Relaxed structures: HfV2In4

In HfV2In4, a fraction x of the In atoms was replaced by Al. Every composition used one cell of 7 atoms with 4 of these sites, and the atoms and the lattice relaxed.

HfV2In4 (I4/mmm), relaxed in r2SCAN-L (VASP):
{"group": "I4/mmm", "cell": {"a": 7.0, "c": 5.544}, "sites": [["Hf", "2a", 0, 0, 0], ["In", "8h", 0.2033, 0.2033, 0.5], ["V", "4d", 0, 0.5, 0.25]]}

HfV2AlIn3 (Fmm2), relaxed in PBEsol (our DFT code):
{"group": "Fmm2", "cell": {"a": 5.365, "b": 9.591, "c": 9.747}, "sites": [["Al", "4a", 0, 0, 0.7048], ["Hf", "4a", 0, 0, 0.9878], ["In", "4a", 0, 0, 0.2858], ["In", "8c", 0, 0.193, 0.5058], ["V", "8b", 0.25, 0.25, 0.255]]}

HfV2AlIn3 (Fmm2), relaxed in HSE06 (our DFT code):
{"group": "Fmm2", "cell": {"a": 5.394, "b": 9.625, "c": 9.805}, "sites": [["Al", "4a", 0, 0, 0.7045], ["Hf", "4a", 0, 0, 0.985], ["In", "4a", 0, 0, 0.2851], ["In", "8c", 0, 0.1929, 0.5066], ["V", "8b", 0.25, 0.25, 0.256]]}

HfV2Al2In2 (Imm2), relaxed in PBEsol (our DFT code):
{"group": "Imm2", "cell": {"a": 5.26, "b": 6.772, "c": 6.705}, "sites": [["Al", "4d", 0, 0.3077, 0.2976], ["Hf", "2a", 0, 0, 0.0134], ["In", "4d", 0, 0.2938, 0.6984], ["V", "4c", 0.2497, 0.5, 0.9974]]}

HfV2Al2In2 (Imm2), relaxed in r2SCAN-L (VASP):
{"group": "Imm2", "cell": {"a": 5.298, "b": 6.801, "c": 6.758}, "sites": [["Al", "4d", 0, 0.3092, 0.2983], ["Hf", "2a", 0, 0, 0.0172], ["In", "4d", 0, 0.2922, 0.6981], ["V", "4c", 0.2489, 0.5, 0.995]]}

HfV2Al2In2 (Imm2), relaxed in HSE06 (our DFT code):
{"group": "Imm2", "cell": {"a": 5.29, "b": 6.786, "c": 6.734}, "sites": [["Al", "4d", 0, 0.3079, 0.2973], ["Hf", "2a", 0, 0, 0.0152], ["In", "4d", 0, 0.2934, 0.698], ["V", "4c", 0.2482, 0.5, 0.9972]]}

HfV2Al3In (Fmm2), relaxed in PBEsol (our DFT code):
{"group": "Fmm2", "cell": {"a": 5.164, "b": 9.444, "c": 9.295}, "sites": [["Al", "4a", 0, 0, 0.69], ["Al", "8c", 0, 0.2053, 0.5034], ["Hf", "4a", 0, 0, 0.9977], ["In", "4a", 0, 0, 0.3083], ["V", "8b", 0.25, 0.25, 0.2486]]}

HfV2Al3In (Fmm2), relaxed in HSE06 (our DFT code):
{"group": "Fmm2", "cell": {"a": 5.19, "b": 9.467, "c": 9.309}, "sites": [["Al", "4a", 0, 0, 0.6901], ["Al", "8c", 0, 0.2052, 0.5034], ["Hf", "4a", 0, 0, 0.9979], ["In", "4a", 0, 0, 0.3088], ["V", "8b", 0.25, 0.25, 0.2481]]}

HfV2Al4 (I4/mmm), relaxed in r2SCAN-L (VASP):
{"group": "I4/mmm", "cell": {"a": 6.523, "c": 5.081}, "sites": [["Al", "8h", 0.1961, 0.1961, 0.5], ["Hf", "2a", 0, 0, 0], ["V", "4d", 0, 0.5, 0.25]]}
